Relaxed structures: Pt3Si

In Pt3Si, one Pt atom in 24 (site 2 of 2) was replaced by Co, Cu or Zn. All runs used one cell of 32 atoms, in which the atoms and the lattice relaxed.

Pt3Si (Pnma), relaxed in PBEsol:
{"group": "Pnma", "cell": {"a": 5.532, "b": 7.653, "c": 5.509}, "sites": [["Pt", "4c", 0.013, 0.25, 0.0583], ["Pt", "8d", 0.1869, 0.0369, 0.688], ["Si", "4c", 0.0588, 0.75, 0.5102]]}

Co substituting for Pt (site 2 of 2) in Pt3Si (Pnma), 1 in 24, spin-polarized, relaxed in r2SCAN:
32
Lattice="-5.6835 -0.0204 -5.5509 5.6259 -0.0031 -5.4932 -0.0405 -7.5691 -5.5385" pbc="T T T"
Si -0.575 -5.725 -13.79
Pt 0.927 -4.241 -12.764
Co 1.006 -7.212 -12.71
Pt -1.804 -7.241 -12.147
Pt 3.758 -7.191 -12.063
Pt -1.905 -4.163 -12.092
Pt -0.086 -1.923 -11.504
Si -3.389 -5.732 -11.107
Si 2.249 -5.657 -11.056
Pt -0.062 -5.704 -10.622
Pt 1.754 -3.41 -10.001
Pt -1.102 -3.438 -9.329
Pt -1.045 -0.372 -9.304
Pt -2.9 -5.729 -8.746
Pt 2.803 -5.665 -8.724
Si 0.441 -1.923 -8.357
Si -0.579 -5.703 -8.272
Pt -2.913 -1.904 -7.85
Pt 2.708 -1.85 -7.788
Pt 0.982 -7.203 -7.263
Pt 0.958 -4.18 -7.26
Pt -1.846 -4.153 -6.582
Pt 0.027 -1.852 -6.026
Si -2.297 -1.91 -5.517
Si 3.291 -1.901 -5.471
Pt -0.017 -5.664 -5.077
Pt 1.756 -3.425 -4.463
Pt -3.876 -0.396 -4.528
Pt 1.795 -0.329 -4.509
Pt -1.067 -3.388 -3.805
Pt -1.041 -0.394 -3.803
Si 0.48 -1.902 -2.789

Co substituting for Pt (site 2 of 2) in Pt3Si (Pnma), 1 in 24, spin-polarized, relaxed in PBEsol:
32
Lattice="-5.4814 0.006 -5.4761 5.4881 -0.0017 -5.4829 0.0088 -7.6811 -5.4765" pbc="T T T"
Si -0.193 -5.851 -13.699
Co 1.031 -7.475 -12.666
Pt 1.019 -4.08 -12.678
Pt -1.669 -7.432 -11.999
Pt 3.733 -7.428 -11.992
Pt -1.724 -4.086 -11.967
Pt -0.069 -1.901 -11.25
Si -3.038 -5.777 -10.908
Si 2.463 -5.76 -10.905
Pt 0.099 -5.776 -10.737
Pt 1.738 -3.589 -9.94
Pt -0.994 -3.561 -9.224
Pt -1.003 -0.27 -9.228
Pt -2.721 -5.782 -8.479
Pt 2.879 -5.758 -8.517
Si -0.316 -5.744 -8.333
Si 0.308 -1.874 -8.106
Pt -2.835 -1.901 -7.926
Pt 2.659 -1.909 -7.936
Pt 1.026 -7.372 -7.2
Pt 1.023 -4.124 -7.203
Pt -1.716 -4.087 -6.503
Pt -0.049 -1.904 -5.762
Si 3.019 -1.917 -5.561
Si -2.439 -1.912 -5.535
Pt 0.059 -5.762 -5.16
Pt 1.74 -3.593 -4.457
Pt 1.727 -0.236 -4.486
Pt -3.769 -0.249 -4.433
Pt -1.018 -0.238 -3.765
Pt -0.999 -3.581 -3.749
Si 0.278 -1.898 -2.664

Cu substituting for Pt (site 2 of 2) in Pt3Si (Pnma), 1 in 24, relaxed in r2SCAN:
32
Lattice="-5.6835 -0.0195 -5.5643 5.6196 -0.0051 -5.501 -0.0418 -7.5737 -5.5497" pbc="T T T"
Si -0.623 -5.69 -13.826
Cu 1.023 -7.243 -12.757
Pt 0.921 -4.251 -12.803
Pt -1.806 -7.222 -12.167
Pt 3.739 -7.2 -12.074
Pt -1.914 -4.178 -12.108
Pt -0.102 -1.925 -11.514
Si -3.399 -5.74 -11.115
Si 2.267 -5.648 -11.056
Pt -0.041 -5.715 -10.649
Pt 1.76 -3.403 -10.032
Pt -1.107 -3.451 -9.355
Pt -1.026 -0.35 -9.296
Pt -2.898 -5.737 -8.764
Pt 2.765 -5.673 -8.731
Si 0.438 -1.946 -8.382
Si -0.578 -5.714 -8.297
Pt -2.907 -1.897 -7.878
Pt 2.706 -1.864 -7.796
Pt 0.963 -7.217 -7.268
Pt 0.945 -4.182 -7.277
Pt -1.851 -4.144 -6.604
Pt 0.027 -1.854 -6.045
Si -2.295 -1.899 -5.553
Si 3.279 -1.908 -5.479
Pt -0.025 -5.665 -5.094
Pt 1.748 -3.434 -4.473
Pt -3.864 -0.405 -4.528
Pt 1.793 -0.338 -4.511
Pt -1.062 -3.384 -3.809
Pt -1.043 -0.393 -3.819
Si 0.478 -1.903 -2.78

Cu substituting for Pt (site 2 of 2) in Pt3Si (Pnma), 1 in 24, relaxed in PBEsol:
32
Lattice="-5.4993 0.012 -5.5017 5.4622 -0.0029 -5.4644 -0.0084 -7.7179 -5.4768" pbc="T T T"
Si -0.33 -5.734 -13.756
Pt 0.974 -4.085 -12.685
Cu 1.037 -7.499 -12.639
Pt -1.718 -7.455 -12.001
Pt -1.775 -4.116 -11.983
Pt 3.704 -7.491 -11.949
Pt -0.161 -1.914 -11.198
Si -3.05 -5.803 -10.865
Si 2.482 -5.768 -10.873
Pt 0.102 -5.81 -10.756
Pt 1.689 -3.584 -9.95
Pt -1.062 -3.658 -9.253
Pt -0.979 -0.187 -9.173
Pt -2.717 -5.818 -8.457
Pt 2.791 -5.777 -8.493
Si -0.3 -5.813 -8.348
Si 0.221 -1.97 -8.2
Pt -2.842 -1.907 -7.978
Pt 2.574 -1.91 -7.918
Pt 0.989 -7.462 -7.196
Pt 0.986 -4.143 -7.208
Pt -1.737 -4.073 -6.514
Pt -0.034 -1.9 -5.821
Si -2.44 -1.905 -5.575
Si 2.949 -1.946 -5.555
Pt 0.052 -5.781 -5.197
Pt -3.77 -0.249 -4.466
Pt 1.731 -0.227 -4.471
Pt 1.698 -3.631 -4.446
Pt -1.03 -3.55 -3.764
Pt -1.028 -0.266 -3.776
Si 0.265 -1.911 -2.62

Zn substituting for Pt (site 2 of 2) in Pt3Si (Pnma), 1 in 24, relaxed in r2SCAN:
32
Lattice="-5.7072 -0.0425 -5.6134 5.6033 -0.0093 -5.5106 -0.0744 -7.5912 -5.5981" pbc="T T T"
Si -0.721 -5.66 -13.96
Pt 0.853 -4.291 -12.895
Zn 1.061 -7.32 -12.781
Pt -1.82 -7.249 -12.257
Pt -1.982 -4.22 -12.184
Pt 3.681 -7.213 -12.109
Pt -0.164 -1.963 -11.569
Si -3.452 -5.792 -11.2
Si 2.264 -5.629 -11.041
Pt -0.059 -5.738 -10.724
Pt 1.743 -3.404 -10.096
Pt -1.184 -3.508 -9.434
Pt -1.05 -0.352 -9.336
Pt -2.956 -5.786 -8.838
Pt 2.7 -5.701 -8.74
Si 0.378 -2.023 -8.492
Si -0.631 -5.768 -8.366
Pt -2.934 -1.912 -7.933
Pt 2.649 -1.875 -7.82
Pt 0.906 -7.252 -7.298
Pt 0.875 -4.217 -7.349
Pt -1.904 -4.16 -6.676
Pt 0.042 -1.859 -6.127
Si -2.287 -1.903 -5.616
Si 3.244 -1.925 -5.503
Pt -0.055 -5.66 -5.145
Pt -3.883 -0.434 -4.585
Pt 1.715 -3.449 -4.499
Pt 1.781 -0.345 -4.501
Pt -1.076 -3.353 -3.855
Pt -1.055 -0.414 -3.846
Si 0.469 -1.91 -2.78

Zn substituting for Pt (site 2 of 2) in Pt3Si (Pnma), 1 in 24, relaxed in PBEsol:
32
Lattice="-5.5236 0.0164 -5.5268 5.4612 -0.0021 -5.4644 -0.0182 -7.7304 -5.4858" pbc="T T T"
Si -0.416 -5.619 -13.845
Pt 0.947 -4.083 -12.711
Zn 1.064 -7.52 -12.615
Pt -1.757 -7.47 -12.006
Pt -1.808 -4.131 -12.02
Pt 3.683 -7.494 -11.943
Pt -0.213 -1.905 -11.192
Si -3.089 -5.81 -10.888
Pt 0.106 -5.822 -10.788
Si 2.499 -5.746 -10.843
Pt 1.663 -3.561 -9.973
Pt -1.116 -3.717 -9.302
Pt -0.955 -0.135 -9.143
Pt -2.755 -5.838 -8.481
Pt 2.759 -5.792 -8.485
Si -0.333 -5.861 -8.372
Si 0.181 -2.039 -8.308
Pt -2.84 -1.905 -8.007
Pt 2.524 -1.908 -7.896
Pt 0.968 -7.491 -7.201
Pt 0.956 -4.179 -7.24
Pt -1.763 -4.077 -6.546
Pt -0.002 -1.893 -5.904
Si -2.412 -1.906 -5.589
Si 2.939 -1.961 -5.541
Pt 0.034 -5.783 -5.221
Pt 1.673 -3.638 -4.451
Pt -3.777 -0.259 -4.5
Pt 1.741 -0.223 -4.46
Pt -1.056 -3.468 -3.796
Pt -1.024 -0.308 -3.773
Si 0.291 -1.917 -2.593
